Relaxed structures: In6N2P3Sb

In In6N2P3Sb, one P atom in 6 (site 2 of 3) was replaced by Si, S or Te. All runs used one cell of 24 atoms, in which the atoms and the lattice relaxed.

In6N2P3Sb (Pm), relaxed in r2SCAN+SOC:
{"group": "Pm", "cell": {"a": 5.672, "b": 3.993, "c": 12.249, "beta": 90.29}, "sites": [["In", "1a", 0.0554, 0, 0.022], ["In", "1a", 0.0573, 0, 0.3259], ["In", "1a", 0.9892, 0, 0.648], ["In", "1b", 0.4222, 0.5, 0.8639], ["In", "1b", 0.4745, 0.5, 0.1717], ["In", "1b", 0.4803, 0.5, 0.4704], ["N", "1b", 0.247, 0.5, 0.0232], ["N", "1b", 0.2553, 0.5, 0.3227], ["P", "1a", 0.7516, 0, 0.1722], ["P", "1a", 0.7521, 0, 0.4768], ["P", "1b", 0.2595, 0.5, 0.6598], ["Sb", "1a", 0.7556, 0, 0.8435]]}

Si substituting for P (site 2 of 3) in In6N2P3Sb (Pm), 1 in 6, relaxed in r2SCAN:
24
Lattice="-5.7585 3.9415 0.0179 5.7585 3.9415 -0.0179 0.0378 3.9415 -12.3111" pbc="T T T"
N 1.463 5.907 -12.061
N 1.463 9.859 -12.061
In -5.414 7.883 -12.014
In 0.332 7.883 -12.048
In -3.031 5.934 -10.18
In 2.728 5.891 -10.198
Si -1.368 7.883 -10.185
P 4.37 7.883 -10.2
In 0.353 3.941 -8.295
N -4.259 5.917 -8.29
N 1.5 5.908 -8.308
In 0.334 7.883 -8.288
P -1.405 3.941 -6.457
In -2.961 5.925 -6.513
In 2.797 5.899 -6.531
P -1.386 7.883 -6.388
In -0.051 3.941 -4.379
In -0.044 7.883 -4.312
P -4.239 5.915 -4.171
P 1.519 5.909 -4.189
Sb -1.366 3.941 -1.976
Sb 4.368 3.941 -1.931
In -3.344 5.898 -1.673
In 2.414 5.926 -1.691

Si substituting for P (site 2 of 3) in In6N2P3Sb (Pm), 1 in 6, relaxed in PBEsol:
24
Lattice="-5.7509 3.9048 0.0196 5.7509 3.9048 -0.0196 0.0416 3.9048 -12.2615" pbc="T T T"
N 1.46 5.852 -12.004
In -5.411 7.81 -11.963
In 0.333 7.81 -11.998
N 1.46 9.767 -12.004
In 2.717 5.838 -10.153
P 4.367 7.81 -10.158
In -3.034 5.876 -10.134
Si -1.365 7.81 -10.14
In 0.357 3.905 -8.265
N -4.251 5.861 -8.253
N 1.5 5.854 -8.273
In 0.343 7.81 -8.256
In 2.794 5.843 -6.502
In -2.957 5.872 -6.482
P -1.399 3.905 -6.441
P -1.374 7.81 -6.372
In -0.05 3.905 -4.373
In -0.035 7.81 -4.304
P 1.532 5.852 -4.169
P -4.219 5.863 -4.15
Sb -1.355 3.905 -1.974
Sb 4.37 3.905 -1.936
In -3.351 5.843 -1.66
In 2.4 5.871 -1.679

S substituting for P (site 2 of 3) in In6N2P3Sb (Pm), 1 in 6, relaxed in r2SCAN:
24
Lattice="-5.6854 4.0384 0.0097 5.6854 4.0384 -0.0097 0.0205 4.0384 -12.166" pbc="T T T"
N 1.42 6.055 -11.886
In -5.339 8.077 -11.928
In 0.404 8.077 -11.941
N 1.42 10.098 -11.886
In -3.024 5.996 -10.076
In 2.661 6.119 -10.085
S -1.427 8.077 -10.071
P 4.307 8.077 -10.08
In 0.353 4.038 -8.179
N -4.221 6.065 -8.231
N 1.464 6.05 -8.241
In 0.42 8.077 -8.166
In -2.936 6.055 -6.416
In 2.749 6.06 -6.425
P -1.409 8.077 -6.415
P -1.405 4.038 -6.338
In -0.054 8.077 -4.306
In -0.058 4.038 -4.235
P -4.227 6.058 -4.137
P 1.459 6.057 -4.146
Sb 4.28 4.038 -1.931
Sb -1.426 4.038 -1.846
In 2.439 6.048 -1.68
In -3.247 6.067 -1.67

S substituting for P (site 2 of 3) in In6N2P3Sb (Pm), 1 in 6, relaxed in PBEsol:
24
Lattice="-5.6899 3.9884 0.0113 5.6899 3.9884 -0.0113 0.0241 3.9884 -12.1329" pbc="T T T"
In -5.347 7.977 -11.883
In 0.4 7.977 -11.891
N 1.423 5.977 -11.848
N 1.423 9.977 -11.848
In 2.668 6.041 -10.054
In -3.021 5.925 -10.043
S -1.422 7.977 -10.04
P 4.315 7.977 -10.048
In 0.358 3.988 -8.157
N -4.221 5.994 -8.207
N 1.469 5.972 -8.218
In 0.424 7.977 -8.15
In -2.939 5.98 -6.401
In 2.75 5.986 -6.413
P -1.403 7.977 -6.405
P -1.398 3.988 -6.326
In -0.054 7.977 -4.31
In -0.057 3.988 -4.234
P -4.214 5.982 -4.121
P 1.476 5.983 -4.133
Sb 4.299 3.988 -1.936
Sb -1.412 3.988 -1.847
In -3.28 5.993 -1.662
In 2.41 5.973 -1.673

Te substituting for P (site 2 of 3) in In6N2P3Sb (Pm), 1 in 6, relaxed in r2SCAN:
24
Lattice="-5.7405 4.0827 0.0138 5.7405 4.0827 -0.0138 0.0292 4.0827 -12.2658" pbc="T T T"
In 0.482 8.165 -12.254
N 1.436 6.126 -12.04
In -5.389 8.165 -12.019
N 1.436 10.205 -12.04
In -3.17 5.939 -10.151
In 2.57 6.309 -10.165
Te -1.426 8.165 -10.164
P 4.342 8.165 -10.166
N 1.477 6.133 -8.251
In 0.351 4.083 -8.245
N -4.263 6.115 -8.237
In 0.48 8.165 -8.041
In 2.806 6.122 -6.46
P -1.416 4.083 -6.409
In -2.935 6.126 -6.447
P -1.421 8.165 -6.357
In -0.011 4.083 -4.339
In -0.034 8.165 -4.266
P -4.26 6.12 -4.168
P 1.481 6.128 -4.181
Sb -1.435 4.083 -1.989
Sb 4.31 4.083 -1.915
In -3.242 6.114 -1.695
In 2.499 6.134 -1.709

Te substituting for P (site 2 of 3) in In6N2P3Sb (Pm), 1 in 6, relaxed in PBEsol:
24
Lattice="-5.7386 4.0392 0.0157 5.7386 4.0392 -0.0157 0.0334 4.0392 -12.2208" pbc="T T T"
In 0.477 8.078 -12.199
N 1.435 6.054 -11.991
In -5.389 8.078 -11.963
N 1.435 10.102 -11.991
In -3.164 5.876 -10.109
In 2.574 6.242 -10.124
Te -1.417 8.078 -10.121
P 4.345 8.078 -10.126
In 0.359 4.039 -8.218
N -4.259 6.057 -8.203
N 1.48 6.061 -8.219
In 0.485 8.078 -8.013
P -1.408 4.039 -6.395
In -2.932 6.06 -6.425
In 2.806 6.057 -6.441
P -1.414 8.078 -6.34
In -0.008 4.039 -4.337
In -0.033 8.078 -4.262
P 1.496 6.064 -4.162
P -4.243 6.054 -4.147
Sb -1.423 4.039 -1.991
Sb 4.32 4.039 -1.916
In -3.265 6.048 -1.683
In 2.474 6.07 -1.699

Te substituting for P (site 2 of 3) in In6N2P3Sb (Pm), 1 in 6, relaxed in r2SCAN+SOC:
24
Lattice="-5.7426 4.0791 0.0137 5.7426 4.0791 -0.0137 0.0291 4.0791 -12.2635" pbc="T T T"
In 0.482 8.158 -12.25
N 1.436 6.12 -12.038
In -5.391 8.158 -12.015
N 1.436 10.197 -12.038
In 2.571 6.304 -10.163
Te -1.426 8.158 -10.161
P 4.343 8.158 -10.164
In -3.172 5.934 -10.149
In 0.351 4.079 -8.243
N -4.265 6.11 -8.235
N 1.478 6.127 -8.249
In 0.481 8.158 -8.039
In 2.807 6.117 -6.46
P -1.416 4.079 -6.408
In -2.935 6.121 -6.446
P -1.42 8.158 -6.356
In -0.012 4.079 -4.338
In -0.034 8.158 -4.266
P -4.261 6.115 -4.168
P 1.482 6.123 -4.181
Sb -1.435 4.079 -1.988
Sb 4.313 4.079 -1.914
In -3.245 6.109 -1.696
In 2.497 6.129 -1.709
